Relaxed structures: Y5AsSb4

Films of Y5AsSb4 were cut with (001), (100) or (110) faces. Each has the bulk's composition, and bare surfaces. Indices refer to the conventional cell of the ordered crystal (I4/mmm). On the cubic axes of the simpler crystal in which As and Sb aren't told apart, (001) is of the type {100}, (100) is of the type {110} and (110) is of the type {100}. The in-plane lattice was held at the bulk's, and all atoms relaxed.

Y5AsSb4 (I4/mmm), relaxed in r2SCAN+rVV10:
{"group": "I4/mmm", "cell": {"a": 4.326, "c": 30.526}, "sites": [["As", "2b", 0, 0, 0.5], ["Sb", "4e", 0, 0, 0.0993], ["Sb", "4e", 0, 0, 0.3018], ["Y", "2a", 0, 0, 0], ["Y", "4e", 0, 0, 0.2002], ["Y", "4e", 0, 0, 0.4049]]}

The (001) surface of Y5AsSb4 (I4/mmm), 15.1 Å film, relaxed in r2SCAN:
10
Lattice="4.3431 0 0 0 4.3431 0 0 0 25.1104" pbc="T T F"
Sb 0 0 6.359
Y 2.172 2.172 6.541
Sb 2.172 2.172 9.535
Y 0 0 9.623
As 0 0 12.555
Y 2.172 2.172 12.555
Y 0 0 15.487
Sb 2.172 2.172 15.575
Y 2.172 2.172 18.569
Sb 0 0 18.752

The (001) surface of Y5AsSb4 (I4/mmm), 15.1 Å film, relaxed in PBEsol:
10
Lattice="4.2799 0 0 0 4.2799 0 0 0 25.1104" pbc="T T F"
Sb 0 0 6.436
Y 2.14 2.14 6.618
Sb 2.14 2.14 9.569
Y 0 0 9.67
As 0 0 12.555
Y 2.14 2.14 12.555
Y 0 0 15.44
Sb 2.14 2.14 15.541
Y 2.14 2.14 18.493
Sb 0 0 18.674

The (100) surface of Y5AsSb4 (I4/mmm), 8.6 Å film, relaxed in r2SCAN:
40
Lattice="30.6502 0 0 0 4.3431 0 0 0 19.42" pbc="T T F"
Sb 12.262 2.172 6.17
Sb 18.388 2.172 6.17
Sb 6.034 2.172 6.275
Sb 24.616 2.172 6.275
Y 9.157 2.172 6.647
Y 21.493 2.172 6.647
As 0 2.172 6.726
Y 15.325 2.172 6.741
Y 2.893 2.172 6.805
Y 27.757 2.172 6.805
Y 12.356 0 8.328
Y 18.294 0 8.328
Y 6.121 0 8.445
Y 24.529 0 8.445
As 15.325 0 8.527
Y 0 0 8.632
Sb 9.223 0 8.658
Sb 21.427 0 8.658
Sb 3.052 0 8.805
Sb 27.598 0 8.805
Sb 12.273 2.172 10.615
Sb 18.377 2.172 10.615
Sb 6.102 2.172 10.762
Y 15.325 2.172 10.788
Sb 24.548 2.172 10.762
As 0 2.172 10.893
Y 9.204 2.172 10.975
Y 21.447 2.172 10.975
Y 2.969 2.172 11.092
Y 27.681 2.172 11.092
Y 12.432 0 12.615
Y 18.218 0 12.615
Y 0 0 12.679
As 15.325 0 12.694
Y 6.168 0 12.773
Y 24.482 0 12.773
Sb 9.291 0 13.145
Sb 21.359 0 13.145
Sb 3.063 0 13.25
Sb 27.587 0 13.25

The (100) surface of Y5AsSb4 (I4/mmm), 8.6 Å film, relaxed in PBEsol:
40
Lattice="30.2063 0 0 0 4.2799 0 0 0 19.42" pbc="T T F"
Sb 12.079 2.14 6.187
Sb 18.127 2.14 6.187
Sb 5.948 2.14 6.289
Sb 24.258 2.14 6.289
Y 9.026 2.14 6.682
Y 21.181 2.14 6.682
As 0 2.14 6.762
Y 2.845 2.14 6.839
Y 15.103 2.14 6.78
Y 27.361 2.14 6.839
Y 12.182 0 8.365
Y 18.024 0 8.365
Y 6.04 0 8.481
Y 24.166 0 8.481
As 15.103 0 8.564
Y 0 0 8.674
Sb 9.097 0 8.692
Sb 21.11 0 8.692
Sb 3.017 0 8.834
Sb 27.189 0 8.834
Sb 12.086 2.14 10.586
Sb 18.121 2.14 10.586
Sb 6.006 2.14 10.728
Y 15.103 2.14 10.746
Sb 24.2 2.14 10.728
As 0 2.14 10.856
Y 9.063 2.14 10.939
Y 21.143 2.14 10.939
Y 2.921 2.14 11.055
Y 27.285 2.14 11.055
Y 0 0 12.64
Y 12.258 0 12.581
Y 17.948 0 12.581
Y 6.077 0 12.738
As 15.103 0 12.658
Y 24.129 0 12.738
Sb 9.155 0 13.131
Sb 21.051 0 13.131
Sb 3.024 0 13.233
Sb 27.182 0 13.233

The (110) surface of Y5AsSb4 (I4/mmm), 12.1 Å film, relaxed in r2SCAN:
40
Lattice="15.6298 -0.0006 0 -1.2066 6.0224 0 0 0 22.0793" pbc="T T F"
Sb 5.958 1.194 6.272
Sb 12.071 2.418 6.263
Sb 2.352 3.603 6.263
Sb 8.465 4.828 6.272
Y 9.017 1.807 6.516
Y 5.406 4.215 6.516
As 0 0 6.617
Y 2.844 0.57 6.551
Y 11.579 5.452 6.551
Y -0.603 3.011 6.744
Y 6.019 1.206 9.433
Y 8.404 4.816 9.433
Y 0 0 9.537
Sb 9.059 1.815 9.532
Y 12.135 2.431 9.453
Y 2.289 3.591 9.453
Sb 5.364 4.207 9.532
Sb 2.998 0.601 9.556
As -0.603 3.011 9.574
Sb 11.425 5.421 9.556
As 0 0 12.505
Sb 5.967 1.196 12.547
Sb 12.028 2.41 12.523
Y -0.603 3.011 12.542
Sb 2.395 3.612 12.523
Sb 8.456 4.826 12.547
Y 2.892 0.579 12.626
Y 9.007 1.805 12.647
Y 5.416 4.217 12.647
Y 11.531 5.442 12.626
Y 0 0 15.336
Y 12.183 2.441 15.528
As -0.603 3.011 15.462
Y 2.241 3.581 15.528
Y 6.01 1.204 15.563
Y 8.414 4.818 15.563
Sb 2.956 0.592 15.816
Sb 9.068 1.817 15.808
Sb 5.355 4.205 15.808
Sb 11.467 5.43 15.816

The (110) surface of Y5AsSb4 (I4/mmm), 12.1 Å film, relaxed in PBEsol:
40
Lattice="15.4034 -0.0003 0 -1.1891 5.9347 0 0 0 22.0793" pbc="T T F"
Sb 5.872 1.177 6.324
Sb 11.886 2.381 6.317
Sb 2.329 3.553 6.317
Sb 8.342 4.758 6.324
Y 2.808 0.563 6.617
Y 8.885 1.78 6.583
Y 5.329 4.154 6.583
Y 11.406 5.372 6.617
As 0 0 6.653
Y -0.595 2.967 6.799
Y 5.937 1.189 9.455
Y 11.963 2.397 9.471
Y 2.251 3.538 9.471
Y 8.278 4.745 9.455
Y 0 0 9.56
Sb 2.962 0.593 9.585
Sb 8.932 1.79 9.564
As -0.595 2.967 9.6
Sb 5.282 4.145 9.564
Sb 11.252 5.341 9.585
As 0 0 12.48
Sb 5.876 1.177 12.516
Sb 11.847 2.374 12.494
Y -0.595 2.967 12.52
Sb 2.367 3.561 12.494
Sb 8.338 4.757 12.516
Y 2.846 0.57 12.608
Y 8.872 1.778 12.625
Y 5.342 4.157 12.625
Y 11.368 5.364 12.608
Y 0 0 15.28
As -0.595 2.967 15.427
Y 5.924 1.187 15.496
Y 12.001 2.404 15.462
Y 2.214 3.53 15.462
Y 8.291 4.748 15.496
Sb 2.923 0.586 15.762
Sb 8.937 1.791 15.755
Sb 5.278 4.144 15.755
Sb 11.291 5.349 15.762

The (110) surface of Y5AsSb4 (I4/mmm), 12.1 Å film, relaxed in r2SCAN+rVV10:
40
Lattice="15.5665 -0.0005 0 -1.2017 5.998 0 0 0 22.0793" pbc="T T F"
Sb 5.934 1.189 6.289
Sb 12.019 2.408 6.279
Sb 2.346 3.589 6.279
Sb 8.431 4.809 6.289
Y 8.98 1.799 6.529
Y 5.385 4.198 6.529
As 0 0 6.63
Y 2.835 0.568 6.563
Y 11.53 5.429 6.563
Y -0.601 2.999 6.754
Y 5.996 1.201 9.441
Y 8.369 4.796 9.441
Y 0 0 9.544
Sb 9.023 1.808 9.538
Y 12.085 2.421 9.459
Y 2.28 3.576 9.459
Sb 5.342 4.19 9.538
Sb 2.987 0.599 9.562
As -0.601 2.999 9.58
Sb 11.377 5.399 9.562
As 0 0 12.5
Sb 5.943 1.191 12.541
Sb 11.978 2.4 12.518
Y -0.601 2.999 12.535
Sb 2.387 3.598 12.518
Sb 8.422 4.807 12.541
Y 2.881 0.577 12.62
Y 8.97 1.797 12.639
Y 5.395 4.2 12.639
Y 11.484 5.42 12.62
Y 0 0 15.325
As -0.601 2.999 15.45
Y 12.131 2.43 15.516
Y 2.234 3.567 15.516
Y 5.986 1.199 15.55
Y 8.379 4.798 15.55
Sb 2.947 0.59 15.8
Sb 9.032 1.81 15.791
Sb 5.333 4.188 15.791
Sb 11.418 5.407 15.8
